Relaxed structures: Eu2PBr

Films of Eu2PBr with (11-20) faces were cut to different thicknesses. Each has the bulk's composition, and bare surfaces. The in-plane lattice was held at the bulk's, and all atoms relaxed.

Eu2PBr (R-3m), spin-polarized, relaxed in PBEsol:
{"group": "R-3m", "cell": {"a": 4.205, "c": 20.967}, "sites": [["Br", "3b", 0, 0, 0.5], ["Eu", "6c", 0, 0, 0.2607], ["P", "3a", 0, 0, 0]]}

The (11-20) surface of Eu2PBr (R-3m), 4.2 Å film, spin-polarized, relaxed in PBEsol:
8
Lattice="7.3986 -0.0004 0 -2.3896 6.8801 0 0 0 15.1024" pbc="T T F"
Br 3.699 0 6.342
P -1.195 3.44 6.631
Eu 1.102 1.809 6.73
Eu 3.907 5.071 6.73
Eu 5.102 1.631 8.372
Eu -0.093 5.249 8.372
P 0 0 8.472
Br 2.505 3.44 8.76

The (11-20) surface of Eu2PBr (R-3m), 6.3 Å film, spin-polarized, relaxed in PBEsol:
12
Lattice="7.3986 -0.0004 0 -2.3896 6.8801 0 0 0 17.2047" pbc="T T F"
Br 3.699 0 6.549
P -1.195 3.44 6.525
Eu 1.015 1.724 6.577
Eu 3.994 5.156 6.577
P 0 0 8.602
Eu 5.147 1.8 8.602
Br 2.505 3.44 8.602
Eu -0.138 5.08 8.602
Eu 1.015 1.724 10.627
Eu 3.994 5.156 10.627
Br 3.699 0 10.656
P -1.195 3.44 10.679

The (11-20) surface of Eu2PBr (R-3m), 8.4 Å film, spin-polarized, relaxed in PBEsol:
16
Lattice="7.3986 -0.0004 0 -2.3896 6.8801 0 0 0 19.3071" pbc="T T F"
Br 3.699 0 6.537
P -1.195 3.44 6.515
Eu 1.044 1.737 6.648
Eu 3.965 5.142 6.648
Eu 5.158 1.792 8.521
Eu -0.149 5.088 8.521
P 0 0 8.586
Br 2.505 3.44 8.634
Br 3.699 0 10.673
P -1.195 3.44 10.721
Eu 1.046 1.648 10.787
Eu 3.963 5.232 10.787
Eu 5.16 1.702 12.659
Eu -0.15 5.177 12.659
P 0 0 12.792
Br 2.505 3.44 12.77
